Trigonal MgScZr from first principles

The starting structure is a calculated one from the Alexandria database (agm003159826).

Our DFT code relaxed the cell in r2SCAN, with our DFT code's soft PAW datasets, plane waves to 500 eV, Gaussian smearing of 0.1 eV. A copy was also relaxed with the hybrid HSE06 (our DFT code).

Computing times, on virtual CPUs of a shared AMD EPYC server
Method | k-points | One run
r2SCAN (our DFT code) | 13×13×5 | 35 s on 1 CPU
revTPSS (VASP) | 13×13×5 | not given
HSE12 (our DFT code) | 11×11×4 | 80 s on 2 CPUs
HSE06 (our DFT code) | 11×11×4 | 77 s on 2 CPUs
RPA@r2SCAN (VASP) | n/a | not given
One run is the wall time to compute the 3-atom cell from scratch, at fixed geometry with those k-points, plus any analysis of its bands, orbitals and charges, which differs between methods. The RPA's time for a cell covers about twenty starts of its program, on the primitive cell and several k-meshes, which count as one run.

The plasma energy is the unscreened one, from the bands' slopes on the Fermi surface, which was sampled on a fine grid of its own, and not on the k-mesh. It is not the plasmon's energy, which is shifted by transitions between bands. Among metals that have been measured, Drude fits to optical data mostly come within 10% of such values for simple and noble metals. They are up to about 40% lower for transition metals and their compounds, and lower still for strongly correlated ones. The mean over directions is a root mean square, and can be far from the value in any one direction: here the values in the basal plane and along c differ by a factor of up to 1.6. The resistivity is only the part that phonons cause in a perfect, ordered crystal, by the Boltzmann equation with harmonic phonons and no thermal expansion. ABINIT's is scaled to our DFT code's PBEsol plasma energy. In tests, half of 74 compounds measured 1.1 to 2 times r2SCAN's value, or 1.2 to 2.1 times PBEsol's, in part from their defects. A quarter measured more, carbides often several times as much, and a few about a third less than was computed. With a mean free path under about 3 nm a real metal's resistivity begins to saturate. That is left out, and may be why PBEsol puts titanium's and vanadium's about 25% high. Vanadium's is 60% high in r2SCAN, which makes its coupling too strong. The mean over directions is the inverse of the mean conductivity, and is near a polycrystal's value. HSE06 tends to make a metal's bands too wide and its moments too large, so a GGA is often nearer to measurement.

Property | r2SCAN | HSE06
Formation energy (eV/atom) | 0.015 | 0.012
Volume per atom (Å³) | 23.75 | 23.94
Resistivity from phonons at 300 K (mean over directions), in μΩ cm | 120 | n/a
Drude plasma energy (mean over directions), in eV | 2.57 | n/a

It has no band gap in r2SCAN, and the states at the Fermi level are mainly Zr d and Sc d. It has none in HSE12 or HSE06 either. PBEsol in our DFT code disagrees on the resistivity from phonons at 300 K (mean over directions), giving 80 μΩ cm.

At 0 K, r2SCAN finds no imaginary vibration in a supercell of 150 atoms. The RPA's numerical error is about 5 meV per atom in a crystal with a clear gap and 15 in one without, or at times three times that, so it doesn't resolve smaller differences. In RPA@r2SCAN (VASP), at the r2SCAN geometry, this crystal's formation energy from the elements is 0.022 eV/atom.

The crystal is trigonal (P3m1). Its primitive cell in POSCAR format:
MgScZr
1.0
3.2138 0 0
-1.6069 2.7832 0
0 0 7.9655
Mg Sc Zr
1 1 1
Direct
0.3333 0.6667 0.3445
0 0 0.9998
0.6667 0.3333 0.6832